Relaxed structures: CoSe

Films of CoSe with (11-20) faces were cut to different thicknesses. Each has the bulk's composition, and bare surfaces. The in-plane lattice was held at the bulk's, and all atoms relaxed.

The (11-20) surface of CoSe (P63/mmc), 3.5 Å film, relaxed in PBEsol:
8
Lattice="5.103 0 0 0 6.1473 0 0 0 14.7746" pbc="T T F"
Se 3.827 1.537 6.245
Se 1.276 4.61 6.245
Co 0 0 7.387
Co 2.552 0 7.387
Co 0 3.074 7.387
Co 2.552 3.074 7.387
Se 1.276 1.537 8.53
Se 3.827 4.61 8.53

The (11-20) surface of CoSe (P63/mmc), 5.3 Å film, relaxed in PBEsol:
12
Lattice="5.103 0 0 0 6.1473 0 0 0 16.5492" pbc="T T F"
Se 3.827 1.164 6.439
Se 1.276 4.984 6.439
Co 0 3.074 6.82
Co 2.552 3.074 6.82
Co 0 0 8.275
Co 2.552 0 8.275
Se 1.276 1.945 8.275
Se 3.827 4.202 8.275
Co 0 3.074 9.73
Co 2.552 3.074 9.73
Se 3.827 1.164 10.11
Se 1.276 4.984 10.11

The (11-20) surface of CoSe (P63/mmc), 7.1 Å film, relaxed in PBEsol:
16
Lattice="5.103 0 0 0 6.1473 0 0 0 18.3237" pbc="T T F"
Se 3.827 1.537 5.608
Se 1.276 4.61 5.608
Co 0 0 6.752
Co 2.552 0 6.752
Co 0 3.074 6.752
Co 2.552 3.074 6.752
Se 1.276 1.537 7.901
Se 3.827 4.611 7.901
Se 3.827 1.537 10.423
Se 1.276 4.61 10.423
Co 0 0 11.572
Co 2.552 0 11.572
Co 0 3.074 11.572
Co 2.552 3.074 11.572
Se 1.276 1.537 12.716
Se 3.827 4.611 12.716

The (11-20) surface of CoSe (P63/mmc), 8.9 Å film, relaxed in PBEsol:
20
Lattice="5.103 0 0 0 6.1473 0 0 0 20.0983" pbc="T T F"
Se 3.827 1.187 6.429
Se 1.276 4.96 6.429
Co 0 3.074 6.907
Co 2.552 3.074 6.907
Co 0 0 8.183
Co 2.552 0 8.183
Se 1.276 1.956 8.35
Se 3.827 4.192 8.35
Se 3.827 1.021 10.049
Co 0 3.074 10.049
Co 2.552 3.074 10.049
Se 1.276 5.126 10.049
Se 1.276 1.956 11.748
Se 3.827 4.192 11.748
Co 0 0 11.915
Co 2.552 0 11.915
Co 0 3.074 13.192
Co 2.552 3.074 13.192
Se 3.827 1.187 13.669
Se 1.276 4.96 13.669
